Relaxed structures: Mg3Pd2AuGa3

In Mg3Pd2AuGa3, every Au atom was replaced by Cu or Pt. Each began in the structure of Mg3Pd2AuGa3, and the atoms and the lattice relaxed within its symmetry.

Mg3Pd2AuGa3 (P-62m), relaxed in AM05 (VASP):
{"group": "P-62m", "cell": {"a": 7.359, "c": 3.177}, "sites": [["Au", "1a", 0, 0, 0], ["Ga", "3g", 0, 0.295, 0.5], ["Mg", "3f", 0, 0.619, 0], ["Pd", "2d", "1/3", "2/3", 0.5]]}

Mg3Pd2CuGa3 (P-62m), relaxed in PBEsol (our DFT code):
{"group": "P-62m", "cell": {"a": 7.264, "c": 3.107}, "sites": [["Cu", "1a", 0, 0, 0], ["Ga", "3g", 0, 0.2791, 0.5], ["Mg", "3f", 0, 0.617, 0], ["Pd", "2d", "1/3", "2/3", 0.5]]}

Mg3Pd2CuGa3 (P-62m), relaxed in AM05 (VASP):
{"group": "P-62m", "cell": {"a": 7.277, "c": 3.096}, "sites": [["Cu", "1a", 0, 0, 0], ["Ga", "3g", 0, 0.2802, 0.5], ["Mg", "3f", 0, 0.618, 0], ["Pd", "2d", "1/3", "2/3", 0.5]]}

Mg3Pd2PtGa3 (P-62m), relaxed in PBEsol (our DFT code):
{"group": "P-62m", "cell": {"a": 7.191, "c": 3.278}, "sites": [["Ga", "3g", 0, 0.2797, 0.5], ["Mg", "3f", 0, 0.6126, 0], ["Pd", "2d", "1/3", "2/3", 0.5], ["Pt", "1a", 0, 0, 0]]}

Mg3Pd2PtGa3 (P-62m), relaxed in AM05 (VASP) (doubtful: it relaxed to a cell whose proportions differ from the given one's by over 8%):
{"group": "P-62m", "cell": {"a": 7.23, "c": 3.228}, "sites": [["Ga", "3g", 0, 0.2815, 0.5], ["Mg", "3f", 0, 0.6143, 0], ["Pd", "2d", "1/3", "2/3", 0.5], ["Pt", "1a", 0, 0, 0]]}
